Relaxed structures: YScN2

The amount of C in YScN2 was varied, by putting it in place of one N atom (next to 3 Sc and 3 Y) in cells of 24 and 12 atoms. In each cell the atoms and the lattice relaxed.

YScN2 (C2/m), relaxed in r2SCAN (VASP):
{"group": "C2/m", "cell": {"a": 17.311, "b": 3.335, "c": 5.789, "beta": 109.47}, "sites": [["N", "4i", 0.0825, 0.5, 0.7459], ["N", "4i", 0.084, 0, 0.2551], ["N", "4i", 0.2469, 0.5, 0.2273], ["Sc", "2c", 0, 0, 0.5], ["Sc", "4i", 0.1682, 0, 0.997], ["Y", "2b", 0, 0.5, 0], ["Y", "4i", 0.1661, 0.5, 0.503]]}

YScN2 (C2/m), relaxed in PBE (VASP):
{"group": "C2/m", "cell": {"a": 17.342, "b": 3.341, "c": 5.798, "beta": 109.46}, "sites": [["N", "4i", 0.0826, 0.5, 0.7461], ["N", "4i", 0.0839, 0, 0.255], ["N", "4i", 0.247, 0.5, 0.2276], ["Sc", "2c", 0, 0, 0.5], ["Sc", "4i", 0.1682, 0, 0.9971], ["Y", "2b", 0, 0.5, 0], ["Y", "4i", 0.1661, 0.5, 0.5031]]}

C substituting for N (next to 3 Sc and 3 Y) in YScN2 (C2/m), 8.33% C, spin-polarized, relaxed in r2SCAN (VASP):
24
Lattice="0.0015 6.6926 -0.002 1.9316 3.3483 -5.4699 -8.696 -1.6751 -0.0019" pbc="T T T"
Sc -0.993 3.324 -5.443
Sc -0.983 6.719 -5.445
N -2.909 3.342 -4.224
N -2.91 6.698 -4.224
N -5.808 1.673 -4.082
N -5.78 5.018 -4.098
N 0.025 5.022 -4.055
N 0.002 8.366 -4.097
Y -1.903 1.676 -2.757
Y -1.926 5.02 -2.762
Sc -7.726 1.689 -2.73
Y -4.857 3.354 -2.731
Y -4.863 6.683 -2.732
Sc 0.953 6.678 -2.714
N -6.781 -0.011 -1.391
N -6.784 3.354 -1.4
N -0.945 3.355 -1.4
N -0.932 6.684 -1.41
C -3.844 1.672 -1.237
N -3.854 5.02 -1.247
Sc -5.801 1.667 -0.006
Y -0.013 1.669 -0.007
Sc -5.759 5.021 -0.014
Y 0.002 5.024 -0.007

C substituting for N (next to 3 Sc and 3 Y) in YScN2 (C2/m), 8.33% C, spin-polarized, relaxed in PBE (VASP):
24
Lattice="0.001 6.7037 -0.0001 1.9347 3.3522 -5.4793 -8.707 -1.6772 -0.0009" pbc="T T T"
Sc -1.003 3.328 -5.449
Sc -0.996 6.722 -5.45
N -2.909 3.349 -4.228
N -2.908 6.708 -4.229
N -5.807 1.675 -4.096
N -5.78 5.025 -4.11
N 0.026 5.034 -4.062
N -0.001 8.387 -4.106
Y -1.91 1.676 -2.76
Y -1.93 5.026 -2.761
Y -4.863 3.357 -2.731
Sc 0.963 3.364 -2.729
Y -4.87 6.694 -2.73
Sc 0.949 6.683 -2.714
N -6.788 -0.005 -1.393
N -6.792 3.369 -1.4
N -0.933 3.36 -1.409
N -0.924 6.695 -1.415
C -3.849 1.676 -1.243
N -3.859 5.028 -1.249
Sc -5.806 1.667 -0.001
Y -0.015 1.671 -0.005
Sc -5.774 5.026 -0.009
Y 0 5.03 -0.003

C substituting for N (next to 3 Sc and 3 Y) in YScN2 (C2/m), 16.7% C, relaxed in r2SCAN (VASP):
12
Lattice="0 3.3403 0 -1.9445 0 5.5059 8.7467 -1.6702 -0.0012" pbc="T T T"
Sc 2.923 0 0.006
Sc 5.825 1.67 0.078
N 3.875 1.67 1.258
N 0.983 0 1.37
N 6.815 0 1.396
Y 4.873 0 2.734
Y 1.888 1.67 2.731
Sc -0.985 0 2.792
N -0.036 1.67 4.088
N 5.899 1.67 4.075
C 2.935 0 4.258
Y 6.79 0 5.488

C substituting for N (next to 3 Sc and 3 Y) in YScN2 (C2/m), 16.7% C, relaxed in PBE (VASP):
12
Lattice="0 3.3487 0 -1.9478 0 5.5103 8.7544 -1.6744 -0.0038" pbc="T T T"
Sc 2.92 0 0.009
Sc 5.82 1.674 0.076
N 3.883 1.674 1.257
N 0.999 0 1.362
N 6.817 0 1.392
Y 4.873 0 2.736
Y 1.889 1.674 2.739
Sc 7.76 1.674 2.795
N -0.037 1.674 4.09
N 5.913 1.674 4.072
C 2.939 0 4.257
Y 6.792 0 5.493
